Monoclinic WTlOCl4 from first principles

This crystal was modelled from MoTlOCl4 (C2) by replacing Mo by W.

How was it computed?
VASP relaxed the cell in r2SCAN+rVV10, with PBE PAW potentials (O, Cl, W_sv, Tl_d), a 520 eV cutoff, Gaussian smearing of 0.1 eV.

Computing times, on virtual CPUs of a shared Intel Xeon server
Method | k-points | One run
r2SCAN+rVV10 (VASP) | 11×11×6 | 3.4 min on 16 CPUs
mBEEF (VASP) | 11×11×6 | 6.2 min on 6 CPUs
One run is the wall time to compute the 7-atom cell from scratch, at fixed geometry with those k-points, plus any analysis of its bands, orbitals and charges, which differs between methods.

The density of states is a broadened average over interpolated bands, and can be 20% or more from the value at the Fermi level itself. A review of the runs doubts the band gap, density of states and formation energy, as a missing or small moment may come from starting with too little spin, or none.

What does the calculation predict?
Property | r2SCAN+rVV10
Formation energy (eV/atom) | −1.389
Volume per atom (Å³) | 22.78
Density of states at E_F (states/eV per atom) | 0.86

It has no band gap in r2SCAN+rVV10, and the states at the Fermi level are mainly W d and Cl p.

Where are the atoms?
The crystal is monoclinic (C2/m). Its primitive cell in fractional coordinates:
a, b, c = 6.286, 6.286, 7.436 Å; α, β, γ = 108.27°, 108.27°, 35.08°
O 0.0019 0.9981 0.5
Cl 0.6434 0.6395 0.3434
Cl 0.3605 0.3566 0.6566
Cl 0.6518 0.6479 0.8017
Cl 0.3521 0.3482 0.1983
W 0.5019 0.4981 0.5
Tl 0.0019 0.9981 0